Relaxed structures: NbZr2O6

In NbZr2O6, every Zr atom was replaced by Ti or V. Each began in the structure of NbZr2O6, and the atoms and the lattice relaxed within its symmetry.

NbV2O6 (P-3m1), held on the lattice of NbZr2O6, spin-polarized, relaxed in PBE:
{"group": "P-3m1", "cell": {"a": 3.592, "c": 8.796}, "sites": [["Nb", "1a", 0, 0, 0], ["O", "2c", 0, 0, 0.2446], ["O", "2d", "1/3", "2/3", 0.4226], ["O", "2d", "1/3", "2/3", 0.9339], ["V", "2d", "1/3", "2/3", 0.6486]]}
